Relaxed structures: Ag2In3

One point defect at a time was put into Ag2In3: Ag vacancy; In vacancy (11-fold site); In interstitial. The perfect cell has 30 atoms. Its lattice was held, and the atoms relaxed.

Ag2In3 (P-3m1), relaxed in PBEsol (VASP):
{"group": "P-3m1", "cell": {"a": 4.693, "c": 5.837}, "sites": [["Ag", "2d", "1/3", "2/3", 0.1584], ["In", "1a", 0, 0, 0], ["In", "2d", "1/3", "2/3", 0.644]]}

A neutral Ag vacancy in Ag2In3 (P-3m1), 30-atom cell, relaxed in PBEsol (VASP):
{"group": "P31m", "cell": {"a": 8.129, "c": 11.673}, "sites": [["Ag", "1a", 0, 0, 0.8927], ["Ag", "2b", "1/3", "2/3", 0.4355], ["Ag", "2b", "1/3", "2/3", 0.9349], ["Ag", "3c", 0, 0.6426, 0.5762], ["Ag", "3c", 0, 0.6495, 0.0788], ["In", "1a", 0, 0, 0.1809], ["In", "1a", 0, 0, 0.6513], ["In", "2b", "1/3", "2/3", 0.1896], ["In", "2b", "1/3", "2/3", 0.6871], ["In", "3c", 0, 0.3033, 0.4869], ["In", "3c", 0, 0.3163, 0.0008], ["In", "3c", 0, 0.6638, 0.8205], ["In", "3c", 0, 0.682, 0.3236]]}

A neutral In vacancy (11-fold site) in Ag2In3 (P-3m1), 30-atom cell, relaxed in PBEsol (VASP):
{"group": "P31m", "cell": {"a": 8.129, "c": 11.673}, "sites": [["Ag", "1a", 0, 0, 0.4373], ["Ag", "1a", 0, 0, 0.9354], ["Ag", "2b", "1/3", "2/3", 0.421], ["Ag", "2b", "1/3", "2/3", 0.9225], ["Ag", "3c", 0, 0.6615, 0.0714], ["Ag", "3c", 0, 0.6692, 0.5769], ["In", "1a", 0, 0, 0.6879], ["In", "2b", "1/3", "2/3", 0.181], ["In", "2b", "1/3", "2/3", 0.6778], ["In", "3c", 0, 0.327, 0.0112], ["In", "3c", 0, 0.3392, 0.4933], ["In", "3c", 0, 0.6638, 0.8209], ["In", "3c", 0, 0.6988, 0.3121]]}

A neutral In interstitial in Ag2In3 (P-3m1), 30-atom cell, relaxed in PBEsol (VASP) (doubtful: the cells may differ in a second way, such as a distortion that only some of them made, so their differences needn't come from the stated change):
31
Lattice="0 8.1287 0 -7.0396 -4.0643 0 0 0 11.6732" pbc="T T T"
Ag -6.746 -1.395 0.246
Ag -2.236 -1.086 0.245
Ag -4.463 2.843 0.723
In -1.946 4.293 1.455
In -5.489 0.302 2.109
In -0.135 7.288 2.109
In -5.025 -2.78 2.218
In -2.578 1.094 2.22
In -2.835 -1.527 3.777
In -0.393 2.372 3.77
In -4.696 2.707 3.913
Ag -0.36 5.213 4.025
Ag -5.053 -2.868 5.231
Ag -2.664 1.121 5.23
In -5.444 0.132 5.933
In -0.263 7.419 5.928
In -2.09 4.219 6.074
Ag -3.069 -1.343 6.649
Ag -0.353 2.091 6.641
Ag -4.418 2.865 6.764
In -5.179 -2.528 8.215
In -2.417 0.844 8.219
In -6.306 1.788 8.495
In -0.615 3.262 9.243
In -2.179 5.959 9.243
In -3.794 3.225 9.532
In -4.544 0.087 10.519
In -6.892 4.148 10.521
Ag -4.349 5.426 11.148
Ag -2.163 1.651 11.154
Ag -6.901 1.432 11.451
